Relaxed structures: LaBiFe2O6

In LaBiFe2O6, one Fe atom in 6 (site 2 of 2) was replaced by Al, Ni or Pb. All runs used one cell of 30 atoms, in which the atoms and the lattice relaxed.

LaBiFe2O6 (R3), spin-polarized, relaxed in r2SCAN (VASP):
{"group": "R3", "cell": {"a": 5.576, "c": 13.609}, "sites": [["Bi", "3a", 0, 0, 0.0288], ["Fe", "3a", 0, 0, 0.2577], ["Fe", "3a", 0, 0, 0.7512], ["La", "3a", 0, 0, 0.5112], ["O", "9b", 0.0988, 0.339, 0.3281], ["O", "9b", 0.1069, 0.756, 0.8222]]}

Ni substituting for Fe (site 2 of 2) in LaBiFe2O6 (R3), 1 in 6, spin-polarized, relaxed in r2SCAN (VASP):
30
Lattice="-2.8302 3.9057 2.7848 2.8302 -3.9057 2.7848 10.932 7.9217 0" pbc="T T T"
Bi 0.281 0.204 0
Fe 2.814 2.039 0
La 5.667 4.106 0
Ni 8.268 5.991 0
O 4.259 1.651 1.223
O 6.602 6.183 1.199
O 9.65 9.549 1.197
O 1.426 1.576 1.505
O 3.774 6.067 1.655
O 9.313 6.092 1.685
O -0.252 3.893 2.413
O 5.308 3.951 2.405
O 10.819 4.013 2.402
La 2.863 0.089 2.785
Fe -0.036 1.959 2.785
Fe 5.509 2.007 2.785
Bi 3.013 4.169 2.785
Bi 8.539 4.202 2.785
Fe 5.521 5.986 2.785
Fe 11.018 5.998 2.785
La 8.202 7.929 2.785
O 5.445 0.014 3.18
O 5.378 7.872 3.166
O 10.864 7.874 3.178
O 3.858 2.205 3.952
O 6.989 5.648 3.989
O 9.25 10.101 3.979
O 4.16 5.534 4.294
O 9.701 5.556 4.267
O 1.048 2.098 4.436

Ni substituting for Fe (site 2 of 2) in LaBiFe2O6 (R3), 1 in 6, spin-polarized, relaxed in PBE (VASP):
30
Lattice="-2.8504 3.9336 2.8047 2.8504 -3.9336 2.8047 11.0435 8.0025 0" pbc="T T T"
Bi 0.289 0.21 0
Fe 2.858 2.071 0
La 5.765 4.178 0
Ni 8.349 6.05 0
O 4.289 1.636 1.23
O 6.662 6.225 1.214
O 9.74 9.609 1.202
O 1.44 1.571 1.529
O 3.798 6.133 1.677
O 9.403 6.168 1.71
O -0.257 3.913 2.41
O 5.355 3.984 2.4
O 10.924 4.069 2.402
La 2.924 0.119 2.805
Fe -0.017 1.987 2.805
Fe 5.582 2.045 2.805
Bi 3.058 4.215 2.805
Bi 8.65 4.268 2.805
Fe 5.596 6.055 2.805
Fe 11.142 6.074 2.805
La 8.321 8.029 2.805
O 5.466 0.013 3.222
O 5.425 7.933 3.178
O 10.947 7.943 3.219
O 3.866 2.221 3.962
O 7.042 5.702 4.022
O 9.319 10.19 3.993
O 4.209 5.565 4.337
O 9.812 5.603 4.302
O 1.039 2.125 4.475

Pb substituting for Fe (site 2 of 2) in LaBiFe2O6 (R3), 1 in 6, spin-polarized, relaxed in r2SCAN (VASP):
30
Lattice="-2.8805 3.9751 2.8342 2.8805 -3.9751 2.8342 11.3207 8.2034 0" pbc="T T T"
Bi 0.449 0.325 0
Fe 2.944 2.133 0
La 5.678 4.114 0
Pb 8.503 6.162 0
O -1.183 1.73 1.224
O 4.369 1.711 1.243
O 6.526 6.347 1.15
O 1.544 1.643 1.536
O 3.79 6.173 1.717
O 9.666 6.442 1.888
O 11.186 4.344 2.284
O -0.182 4.026 2.434
O 5.36 4.007 2.407
La 3.001 0.153 2.834
Fe 0.102 2.095 2.834
Fe 5.639 2.065 2.834
Bi 3.114 4.278 2.834
Bi 8.849 4.391 2.834
Fe 5.616 6.091 2.834
Fe 11.502 6.314 2.834
La 8.885 8.459 2.834
O 0.039 0.044 3.242
O 5.581 0.039 3.233
O 5.383 7.924 3.394
O -1.598 2.302 4.037
O 3.964 2.27 4.027
O 7.095 5.562 3.958
O 10.225 5.671 4.33
O 4.225 5.574 4.379
O 1.137 2.205 4.533

Pb substituting for Fe (site 2 of 2) in LaBiFe2O6 (R3), 1 in 6, spin-polarized, relaxed in PBE (VASP):
30
Lattice="-2.9 4.002 2.8534 2.9 -4.002 2.8534 11.5147 8.3439 0" pbc="T T T"
Bi 0.484 0.351 0
Fe 3.017 2.186 0
La 5.815 4.214 0
Pb 8.643 6.263 0
O 6.595 6.426 1.146
O -1.189 1.721 1.214
O 4.421 1.712 1.249
O 1.58 1.656 1.564
O 3.836 6.257 1.736
O 9.813 6.573 1.91
O 11.359 4.439 2.275
O -0.161 4.059 2.43
O 5.432 4.054 2.4
La 3.09 0.205 2.853
Fe 0.151 2.144 2.853
Fe 5.738 2.123 2.853
Bi 3.182 4.34 2.853
Bi 9.032 4.511 2.853
Fe 5.718 6.178 2.853
Fe 11.716 6.455 2.853
La 9.117 8.641 2.853
O 0.035 0.033 3.289
O 5.623 0.053 3.274
O 5.451 8.005 3.435
O 3.993 2.303 4.037
O 7.186 5.609 3.979
O -1.631 2.332 4.057
O 4.297 5.621 4.424
O 10.401 5.762 4.375
O 1.15 2.25 4.566
